Relaxed structures: Ca2TeF2

In Ca2TeF2, a fraction x of the Te atoms was replaced by Se. Every composition used one cell of 10 atoms with 2 of these sites, and the atoms and the lattice relaxed.

Ca2TeF2 (Fmmm), relaxed in r2SCAN (our DFT code):
{"group": "Fmmm", "cell": {"a": 5.594, "b": 5.599, "c": 12.454}, "sites": [["Ca", "8i", 0, 0, 0.351], ["F", "8f", 0.25, 0.25, 0.25], ["Te", "4a", 0, 0, 0]]}

Ca2TeF2 (started in Fmmm), relaxed in LDA (GPAW):
{"group": "I4/mmm", "cell": {"a": 3.869, "c": 12.149}, "sites": [["Ca", "4e", 0, 0, 0.3516], ["F", "4d", 0, 0.5, 0.25], ["Te", "2a", 0, 0, 0]]}

Ca2TeF2 (started in Fmmm), relaxed in r2SCAN+D3(BJ) (our DFT code):
{"group": "I4/mmm", "cell": {"a": 3.935, "c": 12.366}, "sites": [["Ca", "4e", 0, 0, 0.3514], ["F", "4d", 0, 0.5, 0.25], ["Te", "2a", 0, 0, 0]]}

Ca4TeSeF4 (Cmmm), relaxed in LDA (GPAW):
{"group": "Cmmm", "cell": {"a": 5.362, "b": 12.063, "c": 5.362}, "sites": [["Ca", "4i", 0, 0.3552, 0], ["Ca", "4j", 0, 0.1449, 0.5], ["F", "8m", 0.25, 0.25, 0.2494], ["Se", "2a", 0, 0, 0], ["Te", "2c", 0, 0.5, 0.5]]}

Ca4TeSeF4 (Cmmm), relaxed in r2SCAN+D3(BJ) (our DFT code):
{"group": "Cmmm", "cell": {"a": 5.45, "b": 12.263, "c": 5.451}, "sites": [["Ca", "4i", 0, 0.355, 0], ["Ca", "4j", 0, 0.1451, 0.5], ["F", "8m", 0.25, 0.25, 0.2493], ["Se", "2a", 0, 0, 0], ["Te", "2c", 0, 0.5, 0.5]]}

Ca2SeF2 (I4/mmm), relaxed in r2SCAN (our DFT code):
{"group": "I4/mmm", "cell": {"a": 3.787, "c": 12.187}, "sites": [["Ca", "4e", 0, 0, 0.3587], ["F", "4d", 0, 0.5, 0.25], ["Se", "2a", 0, 0, 0]]}

Ca2SeF2 (I4/mmm), relaxed in LDA (GPAW):
{"group": "I4/mmm", "cell": {"a": 3.707, "c": 11.926}, "sites": [["Ca", "4e", 0, 0, 0.3593], ["F", "4d", 0, 0.5, 0.25], ["Se", "2a", 0, 0, 0]]}

Ca2SeF2 (I4/mmm), relaxed in r2SCAN+D3(BJ) (our DFT code):
{"group": "I4/mmm", "cell": {"a": 3.766, "c": 12.111}, "sites": [["Ca", "4e", 0, 0, 0.3591], ["F", "4d", 0, 0.5, 0.25], ["Se", "2a", 0, 0, 0]]}
